Relaxed structures: Nb6Mo5Ge

Films of Nb6Mo5Ge with (001) faces were cut to different thicknesses. Each has the bulk's composition, and bare surfaces. Indices refer to the conventional cell of the ordered crystal (Immm). The in-plane lattice was held at the bulk's, and all atoms relaxed.

Nb6Mo5Ge (Immm), relaxed in PBEsol:
{"group": "Immm", "cell": {"a": 4.503, "b": 6.423, "c": 13.518}, "sites": [["Ge", "2c", 0, 0, 0.5], ["Mo", "2b", 0, 0.5, 0.5], ["Mo", "4i", 0, 0, 0.1687], ["Mo", "4j", 0, 0.5, 0.1612], ["Nb", "4g", 0, 0.2409, 0], ["Nb", "8l", 0, 0.2529, 0.3316]]}

The (001) surface of Nb6Mo5Ge (Immm), 6.8 Å film, relaxed in r2SCAN:
12
Lattice="6.4702 0 0 0 4.5381 0 0 0 17.5568" pbc="T T F"
Nb 1.672 0 6.517
Nb 4.799 0 6.517
Mo 3.235 2.269 6.544
Mo 0 2.269 6.702
Ge 0 0 8.778
Mo 3.235 0 8.778
Nb 1.644 2.269 8.778
Nb 4.826 2.269 8.778
Mo 0 2.269 10.854
Nb 1.672 0 11.04
Nb 4.799 0 11.04
Mo 3.235 2.269 11.012

The (001) surface of Nb6Mo5Ge (Immm), 6.8 Å film, relaxed in PBEsol:
12
Lattice="6.4232 0 0 0 4.5034 0 0 0 17.5568" pbc="T T F"
Nb 1.655 0 6.532
Nb 4.768 0 6.532
Mo 3.212 2.252 6.567
Mo 0 2.252 6.722
Ge 0 0 8.778
Mo 3.212 0 8.778
Nb 1.638 2.252 8.778
Nb 4.785 2.252 8.778
Mo 0 2.252 10.835
Nb 1.655 0 11.025
Nb 4.768 0 11.025
Mo 3.212 2.252 10.99

The (001) surface of Nb6Mo5Ge (Immm), 13.5 Å film, relaxed in r2SCAN:
24
Lattice="6.4702 0 0 0 4.5381 0 0 0 24.3156" pbc="T T F"
Nb 1.674 0 6.496
Nb 4.796 0 6.496
Mo 3.235 2.269 6.506
Mo 0 2.269 6.69
Mo 3.235 0 8.73
Nb 1.656 2.269 8.73
Nb 4.814 2.269 8.73
Ge 0 0 8.752
Mo 0 2.269 10.948
Nb 1.633 0 11.045
Nb 4.837 0 11.045
Mo 3.235 2.269 11.045
Mo 0 0 13.271
Nb 1.602 2.269 13.271
Nb 4.869 2.269 13.271
Mo 3.235 0 13.368
Nb 1.579 0 15.586
Nb 4.892 0 15.586
Mo 0 2.269 15.585
Ge 3.235 2.269 15.564
Mo 3.235 0 17.626
Mo 0 0 17.809
Nb 1.561 2.269 17.82
Nb 4.909 2.269 17.82

The (001) surface of Nb6Mo5Ge (Immm), 13.5 Å film, relaxed in PBEsol:
24
Lattice="6.4232 0 0 0 4.5034 0 0 0 24.3156" pbc="T T F"
Nb 1.662 0 6.536
Nb 4.762 0 6.536
Mo 3.212 2.252 6.555
Mo 0 2.252 6.737
Ge 0 0 8.774
Mo 3.212 0 8.758
Nb 1.646 2.252 8.763
Nb 4.777 2.252 8.763
Mo 0 2.252 10.965
Nb 1.622 0 11.052
Nb 4.801 0 11.052
Mo 3.212 2.252 11.052
Mo 0 0 13.264
Nb 1.589 2.252 13.263
Nb 4.834 2.252 13.263
Mo 3.212 0 13.351
Ge 3.212 2.252 15.542
Nb 1.566 0 15.552
Nb 4.857 0 15.552
Mo 0 2.252 15.557
Mo 3.212 0 17.578
Mo 0 0 17.761
Nb 1.55 2.252 17.779
Nb 4.873 2.252 17.779

The (001) surface of Nb6Mo5Ge (Immm), 20.3 Å film, relaxed in r2SCAN:
36
Lattice="6.4702 0 0 0 4.5381 0 0 0 31.0744" pbc="T T F"
Nb 1.675 0 6.467
Nb 4.795 0 6.467
Mo 3.235 2.269 6.472
Mo 0 2.269 6.658
Ge 0 0 8.721
Mo 3.235 0 8.696
Nb 1.657 2.269 8.704
Nb 4.813 2.269 8.704
Mo 0 2.269 10.914
Nb 1.637 0 11.014
Nb 4.833 0 11.014
Mo 3.235 2.269 11.008
Mo 0 0 13.23
Nb 1.601 2.269 13.242
Nb 4.869 2.269 13.242
Mo 3.235 0 13.342
Nb 1.564 0 15.537
Nb 4.906 0 15.537
Mo 0 2.269 15.537
Ge 3.235 2.269 15.537
Mo 3.235 0 17.732
Mo 0 0 17.845
Nb 1.601 2.269 17.833
Nb 4.869 2.269 17.833
Nb 1.637 0 20.06
Nb 4.833 0 20.06
Mo 3.235 2.269 20.066
Mo 0 2.269 20.161
Ge 0 0 22.353
Mo 3.235 0 22.378
Nb 1.657 2.269 22.37
Nb 4.813 2.269 22.37
Mo 0 2.269 24.417
Nb 1.675 0 24.607
Nb 4.795 0 24.607
Mo 3.235 2.269 24.603

The (001) surface of Nb6Mo5Ge (Immm), 20.3 Å film, relaxed in PBEsol:
36
Lattice="6.4232 0 0 0 4.5034 0 0 0 31.0744" pbc="T T F"
Nb 1.662 0 6.536
Nb 4.761 0 6.536
Mo 3.212 2.252 6.549
Mo 0 2.252 6.731
Ge 0 0 8.771
Mo 3.212 0 8.754
Nb 1.647 2.252 8.766
Nb 4.776 2.252 8.766
Mo 0 2.252 10.961
Mo 3.212 2.252 11.045
Nb 1.626 0 11.05
Nb 4.797 0 11.05
Mo 0 0 13.249
Nb 1.589 2.252 13.261
Nb 4.834 2.252 13.261
Mo 3.212 0 13.356
Nb 1.553 0 15.537
Nb 4.871 0 15.537
Mo 0 2.252 15.537
Ge 3.212 2.252 15.537
Mo 3.212 0 17.718
Mo 0 0 17.826
Nb 1.589 2.252 17.813
Nb 4.834 2.252 17.813
Nb 1.626 0 20.024
Nb 4.797 0 20.024
Mo 3.212 2.252 20.029
Mo 0 2.252 20.113
Ge 0 0 22.303
Mo 3.212 0 22.32
Nb 1.647 2.252 22.308
Nb 4.776 2.252 22.308
Mo 0 2.252 24.343
Nb 1.662 0 24.539
Nb 4.761 0 24.539
Mo 3.212 2.252 24.526
